Relaxed structures: SnCuO2

Sheets with different numbers of (001) layers were taken from layered SnCuO2, stacked as in the bulk. Each sheet stands free in vacuum, and its atoms and in-plane lattice relaxed.

A sheet of SnCuO2 (Cm), 1 layer, unstable to distortion according to a learned potential, relaxed in rVV10:
8
Lattice="3.6819 0.0106 0 -1.2561 3.461 0 0 0 19.4489" pbc="T T F"
Sn 2.07 1.137 6.509
O -1.082 3.339 6.996
O 1.753 1.359 8.682
Cu -0.815 3.153 8.85
Cu 1.654 1.427 10.605
O -0.716 3.084 10.773
O 1.387 1.614 12.459
Sn -0.399 2.862 12.946

A sheet of SnCuO2 (Cm), 2 layers, relaxed in rVV10:
16
Lattice="3.6826 0.0065 0 -1.2602 3.4603 0 0 0 29.1286" pbc="T T F"
Sn 2.024 1.166 6.508
O -1.135 3.373 6.998
O 1.71 1.385 8.682
Cu -0.863 3.183 8.852
Cu 1.649 1.427 10.611
O -0.722 3.084 10.769
O 1.383 1.614 12.474
Sn -0.405 2.863 12.944
Sn 2.88 0.567 16.183
O -0.269 2.768 16.673
O 2.56 0.791 18.359
Cu -0.009 2.586 18.529
Cu 2.476 0.85 20.282
O 0.101 2.509 20.45
O 2.208 1.037 22.137
Sn 0.421 2.285 22.625
